Relaxed structures: AlB5N6

Hydrostatic pressure was applied to AlB5N6. The atoms and the lattice relaxed at each pressure.

AlB5N6 (P-62m), unstable to distortion according to a learned potential, relaxed in PBE+D3(BJ) (VASP):
{"group": "P-62m", "cell": {"a": 4.527, "c": 6.423}, "sites": [["Al", "1a", 0, 0, 0], ["B", "2c", "1/3", "2/3", 0], ["B", "3g", 0, 0.6662, 0.5], ["N", "3f", 0, 0.6181, 0], ["N", "3g", 0, 0.3327, 0.5]]}

AlB5N6 (P-62m), at 0.5 GPa, relaxed in PBE+D3(BJ) (VASP):
{"group": "P-62m", "cell": {"a": 4.525, "c": 6.329}, "sites": [["Al", "1a", 0, 0, 0], ["B", "2c", "1/3", "2/3", 0], ["B", "3g", 0, 0.6662, 0.5], ["N", "3f", 0, 0.6181, 0], ["N", "3g", 0, 0.3326, 0.5]]}

AlB5N6 (P-62m), at 1 GPa, relaxed in PBE+D3(BJ) (VASP):
{"group": "P-62m", "cell": {"a": 4.523, "c": 6.25}, "sites": [["Al", "1a", 0, 0, 0], ["B", "2c", "1/3", "2/3", 0], ["B", "3g", 0, 0.6661, 0.5], ["N", "3f", 0, 0.6181, 0], ["N", "3g", 0, 0.3325, 0.5]]}

AlB5N6 (P-62m), at 1.5 GPa, relaxed in PBE+D3(BJ) (VASP):
{"group": "P-62m", "cell": {"a": 4.521, "c": 6.18}, "sites": [["Al", "1a", 0, 0, 0], ["B", "2c", "1/3", "2/3", 0], ["B", "3g", 0, 0.6661, 0.5], ["N", "3f", 0, 0.618, 0], ["N", "3g", 0, 0.3325, 0.5]]}
